Relaxed structures: Pb3S2Se

Films of Pb3S2Se with (11-20) faces were cut to different thicknesses. Each has the bulk's composition, and bare surfaces. Indices refer to the conventional cell of the ordered crystal (P-3m1). On the cubic axes of the simpler crystal in which S and Se aren't told apart, (11-20) is of the type {110}. The in-plane lattice was held at the bulk's, and all atoms relaxed.

The (11-20) surface of Pb3S2Se (P-3m1), 4.2 Å film, relaxed in PBE (SIESTA):
12
Lattice="10.5969 0 0 0 7.4854 0 0 0 15.1103" pbc="T T F"
Pb 0 3.743 6.514
Pb 3.486 1.156 6.561
Se 5.298 3.743 6.617
Pb 7.111 6.329 6.561
S 8.862 1.282 6.859
S 1.735 6.203 6.859
S 1.735 2.461 8.251
S 8.862 5.025 8.251
Se 5.298 0 8.493
Pb 7.111 2.586 8.549
Pb 3.486 4.899 8.549
Pb 0 0 8.597

The (11-20) surface of Pb3S2Se (P-3m1), 8.4 Å film, relaxed in PBE (SIESTA):
24
Lattice="10.5969 0 0 0 7.4854 0 0 0 19.3308" pbc="T T F"
Pb 3.43 1.191 6.419
Se 5.298 3.743 6.382
Pb 7.167 6.295 6.419
Pb 0 3.743 6.454
S 8.882 1.257 6.612
S 1.715 6.228 6.612
S 1.744 2.473 8.233
S 8.853 5.013 8.233
Se 5.298 0 8.309
Pb 7.103 2.551 8.346
Pb 3.494 4.934 8.346
Pb 0 0 8.433
Pb 0 3.743 10.897
Pb 3.494 1.191 10.985
Se 5.298 3.743 11.021
Pb 7.103 6.294 10.985
S 8.853 1.27 11.098
S 1.744 6.215 11.098
S 1.715 2.486 12.719
S 8.882 5 12.719
Pb 0 0 12.877
Se 5.298 0 12.949
Pb 7.167 2.552 12.912
Pb 3.43 4.933 12.912
